Relaxed structures: MgGeO3

A uniaxial stress strained MgGeO3 along [0001]. Positive strain is tensile. The atoms and the rest of the lattice relaxed, so that the only stress is the imposed one.

MgGeO3 (R-3), -1% uniaxial strain along [0001], relaxed in HSE06 (VASP):
{"group": "R-3", "cell": {"a": 4.944, "c": 13.603}, "sites": [["Ge", "6c", 0, 0, 0.3467], ["Mg", "6c", 0, 0, 0.1411], ["O", "18f", 0.0177, 0.3763, 0.9226]]}

MgGeO3 (R-3), -1% uniaxial strain along [0001], relaxed in PBEsol (VASP):
{"group": "R-3", "cell": {"a": 4.97, "c": 13.621}, "sites": [["Ge", "6c", 0, 0, 0.3471], ["Mg", "6c", 0, 0, 0.1409], ["O", "18f", 0.0187, 0.642, 0.9219]]}

MgGeO3 (R-3), -0.5% uniaxial strain along [0001], relaxed in HSE06 (VASP):
{"group": "R-3", "cell": {"a": 4.94, "c": 13.671}, "sites": [["Ge", "6c", 0, 0, 0.3465], ["Mg", "6c", 0, 0, 0.1413], ["O", "18f", 0.0176, 0.6414, 0.9227]]}

MgGeO3 (R-3), -0.5% uniaxial strain along [0001], relaxed in PBEsol (VASP):
{"group": "R-3", "cell": {"a": 4.966, "c": 13.69}, "sites": [["Ge", "6c", 0, 0, 0.3469], ["Mg", "6c", 0, 0, 0.1411], ["O", "18f", 0.0186, 0.642, 0.922]]}

MgGeO3 (R-3), +0.5% uniaxial strain along [0001], relaxed in HSE06 (VASP):
{"group": "R-3", "cell": {"a": 4.932, "c": 13.809}, "sites": [["Ge", "6c", 0, 0, 0.346], ["Mg", "6c", 0, 0, 0.1415], ["O", "18f", 0.0174, 0.3761, 0.9231]]}

MgGeO3 (R-3), +0.5% uniaxial strain along [0001], relaxed in PBEsol (VASP):
{"group": "R-3", "cell": {"a": 4.957, "c": 13.828}, "sites": [["Ge", "6c", 0, 0, 0.3465], ["Mg", "6c", 0, 0, 0.1414], ["O", "18f", 0.0183, 0.3764, 0.9224]]}

MgGeO3 (R-3), +1% uniaxial strain along [0001], relaxed in HSE06 (VASP):
{"group": "R-3", "cell": {"a": 4.928, "c": 13.878}, "sites": [["Ge", "6c", 0, 0, 0.3458], ["Mg", "6c", 0, 0, 0.1416], ["O", "18f", 0.0172, 0.376, 0.9232]]}

MgGeO3 (R-3), +1% uniaxial strain along [0001], relaxed in PBEsol (VASP):
{"group": "R-3", "cell": {"a": 4.953, "c": 13.897}, "sites": [["Ge", "6c", 0, 0, 0.3462], ["Mg", "6c", 0, 0, 0.1415], ["O", "18f", 0.0182, 0.3763, 0.9225]]}

MgGeO3 (R-3), +1% uniaxial strain along [0001], other dimensions held, relaxed in HSE06 (VASP):
{"group": "R-3", "cell": {"a": 4.936, "c": 13.878}, "sites": [["Ge", "6c", 0, 0, 0.3458], ["Mg", "6c", 0, 0, 0.1415], ["O", "18f", 0.0172, 0.3762, 0.9233]]}

MgGeO3 (R-3), +1% uniaxial strain along [0001], other dimensions held, relaxed in PBEsol (VASP):
{"group": "R-3", "cell": {"a": 4.962, "c": 13.897}, "sites": [["Ge", "6c", 0, 0, 0.3462], ["Mg", "6c", 0, 0, 0.1414], ["O", "18f", 0.0182, 0.3765, 0.9225]]}
